Relaxed structures: PdAs2

Biaxial strain was applied to PdAs2 in the (001) plane. Positive strain is tensile. The atoms and the rest of the lattice relaxed, so that the only stress is the imposed one.

PdAs2 (I4/mmm), relaxed in vdW-DF-cx (SIESTA):
{"group": "I4/mmm", "cell": {"a": 3.028, "c": 11.597}, "sites": [["As", "4e", 0, 0, 0.3548], ["Pd", "2a", 0, 0, 0]]}

PdAs2 (I4/mmm), -1.2% biaxial strain in the (001) plane, relaxed in PBE+D3(BJ) (VASP):
{"group": "I4/mmm", "cell": {"a": 2.953, "c": 11.584}, "sites": [["As", "4e", 0, 0, 0.3517], ["Pd", "2a", 0, 0, 0]]}

PdAs2 (I4/mmm), -1.2% biaxial strain in the (001) plane, relaxed in vdW-DF-cx (SIESTA):
{"group": "I4/mmm", "cell": {"a": 2.992, "c": 11.824}, "sites": [["As", "4e", 0, 0, 0.3551], ["Pd", "2a", 0, 0, 0]]}

PdAs2 (I4/mmm), +1.2% biaxial strain in the (001) plane, relaxed in PBE+D3(BJ) (VASP):
{"group": "I4/mmm", "cell": {"a": 3.025, "c": 11.249}, "sites": [["As", "4e", 0, 0, 0.3525], ["Pd", "2a", 0, 0, 0]]}

PdAs2 (I4/mmm), +1.2% biaxial strain in the (001) plane, relaxed in vdW-DF-cx (SIESTA):
{"group": "I4/mmm", "cell": {"a": 3.064, "c": 11.414}, "sites": [["As", "4e", 0, 0, 0.355], ["Pd", "2a", 0, 0, 0]]}

PdAs2 (I4/mmm), +2.4% biaxial strain in the (001) plane, relaxed in PBE+D3(BJ) (VASP):
{"group": "I4/mmm", "cell": {"a": 3.06, "c": 11.096}, "sites": [["As", "4e", 0, 0, 0.3532], ["Pd", "2a", 0, 0, 0]]}

PdAs2 (I4/mmm), +2.4% biaxial strain in the (001) plane, relaxed in vdW-DF-cx (SIESTA):
{"group": "I4/mmm", "cell": {"a": 3.101, "c": 11.248}, "sites": [["As", "4e", 0, 0, 0.3555], ["Pd", "2a", 0, 0, 0]]}

PdAs2 (I4/mmm), +2.4% biaxial strain in the (001) plane, other dimensions held, relaxed in PBE+D3(BJ) (VASP):
{"group": "I4/mmm", "cell": {"a": 3.06, "c": 11.409}, "sites": [["As", "4e", 0, 0, 0.3554], ["Pd", "2a", 0, 0, 0]]}

PdAs2 (I4/mmm), +2.4% biaxial strain in the (001) plane, other dimensions held, relaxed in vdW-DF-cx (SIESTA):
{"group": "I4/mmm", "cell": {"a": 3.101, "c": 11.597}, "sites": [["As", "4e", 0, 0, 0.3581], ["Pd", "2a", 0, 0, 0]]}
